Tetragonal Rb2SnBr2I2 from first principles

Rb2SnBr2I2 was derived from Rb2GeBr2I2 (I4/mmm) by replacing Ge by Sn.

Structure relaxed by r2SCAN in the program VASP. Relaxed separately: the hybrid HSE06 (VASP), PBEsol (VASP) and the machine-learned potential PET-OMAD-S.

Computing times, on virtual CPUs of a shared Intel Xeon server
Method | k-points | One run
r2SCAN (VASP) | 5×5×5 | not given
r2SCAN (GPAW) | 5×5×5 | 15 min on 8 CPUs
PBEsol (VASP) | 5×5×5 | not given
LAK (VASP) | 5×5×5 | not given
HSE06 (VASP) | 3×3×3 | not given
HSEsol (VASP) | 3×3×3 | not given
PET-OMAD-S | n/a | under 1 s on 1 CPU
One run is the wall time to compute the 7-atom cell from scratch, at fixed geometry with those k-points, plus any analysis of its bands, orbitals and charges, which differs between methods. Semilocal runs correct the energies, forces and stresses of HSE06 (VASP) and HSEsol (VASP) for a coarse k-mesh, and a single run's time leaves them out.

A machine-learned potential finds that this structure, once disturbed, distorts and gains at least 10 meV per atom. Spin-orbit coupling is left out of the properties listed below, though the crystal holds I. The formation energy's elemental references include the Br2 molecule and the I2 molecule. The HSE06 k-mesh is coarse, which can put its gap about 0.05 eV off.

data_Rb2SnBr2I2
_symmetry_space_group_name_H-M 'I4/mmm'
_symmetry_Int_Tables_number 139
_cell_length_a 5.765
_cell_length_b 5.765
_cell_length_c 18.593
_cell_angle_alpha 90
_cell_angle_beta 90
_cell_angle_gamma 90
loop_
_atom_site_label
_atom_site_fract_x
_atom_site_fract_y
_atom_site_fract_z
Sn1 0 0 0
Br1 0 0.5 0
Rb1 0 0 0.3672
I1 0 0 0.1699

Sn has 4 Br at 2.88 and 2 I at 3.16 Å.

Property | r2SCAN | HSE06 | PBEsol | PET-OMAD-S
Band gap (eV) | 1.30 | 1.62 | 0.91 | n/a
Formation energy (eV/atom) | −1.484 | −1.357 | −1.353 | −1.323
Volume per atom (Å³) | 44.13 | 45.10 | 42.62 | 42.71
Bulk modulus (GPa) | 15 | 14 | 15 | 13
Harmonic-mean electron mass (m_e) | 0.197 | 0.208 | 0.162 | n/a
Harmonic-mean hole mass (m_e) | 0.17 | 0.18 | 0.13 | n/a
Shear modulus (GPa) | 6 | 6 | 6 | 5

In r2SCAN the gap is direct; the valence edge is mainly Br p and Sn s; the conduction edge is mainly Sn p.

At 0 K, PBEsol finds a vibration that is very soft or unstable.